Relaxed structures: TiTaMo2

One point defect at a time was put into TiTaMo2: Ta vacancy; Mo-on-Ta antisite. The perfect cell has 32 atoms. Its lattice was held, and the atoms relaxed.

A neutral Ta vacancy in TiTaMo2 (P4/mmm), 32-atom cell, relaxed in r2SCAN:
{"group": "I4/mmm", "cell": {"a": 9.018, "c": 12.754}, "sites": [["Mo", "16n", 0, 0.2353, 0.3845], ["Mo", "16n", 0, 0.2545, 0.1279], ["Ta", "2a", 0, 0, 0], ["Ta", "4c", 0, 0.5, 0], ["Ta", "4d", 0, 0.5, 0.25], ["Ta", "4e", 0, 0, 0.2459], ["Ti", "8f", 0.25, 0.25, 0.25], ["Ti", "8h", 0.2416, 0.2416, 0]]}

A neutral Ta vacancy in TiTaMo2 (P4/mmm), 32-atom cell, relaxed in PBEsol:
{"group": "I4/mmm", "cell": {"a": 8.951, "c": 12.664}, "sites": [["Mo", "16n", 0, 0.2379, 0.3821], ["Mo", "16n", 0, 0.254, 0.1274], ["Ta", "2a", 0, 0, 0], ["Ta", "4c", 0, 0.5, 0], ["Ta", "4d", 0, 0.5, 0.25], ["Ta", "4e", 0, 0, 0.2472], ["Ti", "8f", 0.25, 0.25, 0.25], ["Ti", "8h", 0.2441, 0.2441, 0]]}

A neutral Ta vacancy in TiTaMo2 (P4/mmm), 32-atom cell, relaxed in r2SCAN+SOC:
{"group": "I4/mmm", "cell": {"a": 9.024, "c": 12.73}, "sites": [["Mo", "16n", 0, 0.2349, 0.3853], ["Mo", "16n", 0, 0.2543, 0.1281], ["Ta", "2a", 0, 0, 0], ["Ta", "4c", 0, 0.5, 0], ["Ta", "4d", 0, 0.5, 0.25], ["Ta", "4e", 0, 0, 0.246], ["Ti", "8f", 0.25, 0.25, 0.25], ["Ti", "8h", 0.2409, 0.2409, 0]]}

A neutral Mo-on-Ta antisite in TiTaMo2 (P4/mmm), 32-atom cell, relaxed in r2SCAN:
{"group": "I4/mmm", "cell": {"a": 9.018, "c": 12.754}, "sites": [["Mo", "2b", 0, 0, 0.5], ["Mo", "16n", 0, 0.2464, 0.3769], ["Mo", "16n", 0, 0.2512, 0.1257], ["Ta", "2a", 0, 0, 0], ["Ta", "4c", 0, 0.5, 0], ["Ta", "4d", 0, 0.5, 0.25], ["Ta", "4e", 0, 0, 0.249], ["Ti", "8f", 0.25, 0.25, 0.25], ["Ti", "8h", 0.2486, 0.2486, 0]]}

A neutral Mo-on-Ta antisite in TiTaMo2 (P4/mmm), 32-atom cell, relaxed in PBEsol:
{"group": "I4/mmm", "cell": {"a": 8.951, "c": 12.664}, "sites": [["Mo", "2b", 0, 0, 0.5], ["Mo", "16n", 0, 0.2471, 0.3766], ["Mo", "16n", 0, 0.2509, 0.1255], ["Ta", "2a", 0, 0, 0], ["Ta", "4c", 0, 0.5, 0], ["Ta", "4d", 0, 0.5, 0.25], ["Ta", "4e", 0, 0, 0.2495], ["Ti", "8f", 0.25, 0.25, 0.25], ["Ti", "8h", 0.2493, 0.2493, 0]]}

A neutral Mo-on-Ta antisite in TiTaMo2 (P4/mmm), 32-atom cell, relaxed in r2SCAN+SOC:
{"group": "I4/mmm", "cell": {"a": 9.024, "c": 12.73}, "sites": [["Mo", "2b", 0, 0, 0.5], ["Mo", "16n", 0, 0.2463, 0.3769], ["Mo", "16n", 0, 0.2511, 0.1257], ["Ta", "2a", 0, 0, 0], ["Ta", "4c", 0, 0.5, 0], ["Ta", "4d", 0, 0.5, 0.25], ["Ta", "4e", 0, 0, 0.249], ["Ti", "8f", 0.25, 0.25, 0.25], ["Ti", "8h", 0.2485, 0.2485, 0]]}
